Crystal record: Ba2SrPbS4 (P2/m)

Ba2SrPbS4 was modelled from Ba2SrPbSe4 (P2/m) by replacing Se by S.

Method
We optimised the atoms and lattice with plane-wave r2SCAN in our DFT code, keeping the symmetry. We then ran the hybrid HSE06 (our DFT code) and the hybrid RS-DDH+SOC (our DFT code) on the result. For comparison we relaxed it with PBEsol (our DFT code).

Computing times, on virtual CPUs of a shared AMD EPYC server
Method | k-points | One run
r2SCAN (our DFT code) | 3×5×3 | 39 s on 1 CPU
PBEsol (our DFT code) | 3×5×3 | 23 s on 1 CPU
SCAN (GPAW) | 3×5×3 | not given
HSE06 (our DFT code) | 2×3×2 | 40 s on 1 CPU
RS-DDH+SOC (our DFT code) | 2×3×2 | 90 s on 2 CPUs
One run is the wall time to compute the 8-atom cell from scratch, at fixed geometry with those k-points, plus any analysis of its bands, orbitals and charges, which differs between methods. One run of RS-DDH+SOC (our DFT code) leaves out the run for its permittivity.

The formation energy's elemental references include the S8 molecule. RS-DDH is a range-separated dielectric-dependent hybrid on PBE, with a quarter of exact exchange within the Thomas-Fermi range and a share 1/ε∞ beyond it. By the cell's electronic permittivity in r2SCAN, 1/ε∞ is 18.4%.

Structure
data_Ba2SrPbS4
_symmetry_space_group_name_H-M 'P2/m'
_symmetry_Int_Tables_number 10
_cell_length_a 7.6
_cell_length_b 4.399
_cell_length_c 7.625
_cell_angle_alpha 90
_cell_angle_beta 109.47
_cell_angle_gamma 90
loop_
_atom_site_label
_atom_site_fract_x
_atom_site_fract_y
_atom_site_fract_z
S1 0.7364 0 0.2443
S2 0.2627 0.5 0.2528
Sr1 0.5 0.5 0
Ba1 0 0 0
Ba2 0 0.5 0.5
Pb1 0.5 0 0.5

Ba has 6 S at 3.16 to 3.17 Å; Sr has 6 S at 3.05 Å; Pb has 6 S at 3.06 Å.

Properties
Property | Method and value
Band gap (eV) | r2SCAN gives 2.56, HSE06 gives 3.02, PBEsol gives 2.01, RS-DDH+SOC gives 3.12
Formation energy (eV/atom) | r2SCAN gives −2.007, PBEsol gives −1.765
Volume per atom (Å³) | r2SCAN gives 30.05, PBEsol gives 28.86
Mean static permittivity | PBEsol gives 21.9
Bulk modulus (GPa) | PBEsol gives 51
Long-wavelength refractive index | r2SCAN gives 2.33, PBEsol gives 2.49
Shear modulus (GPa) | PBEsol gives 28

In r2SCAN the gap is indirect; the valence edge is mainly S p; the conduction edge is mainly Ba d and Sr d.

Stability
At 0 K, r2SCAN finds no imaginary vibration at the zone centre.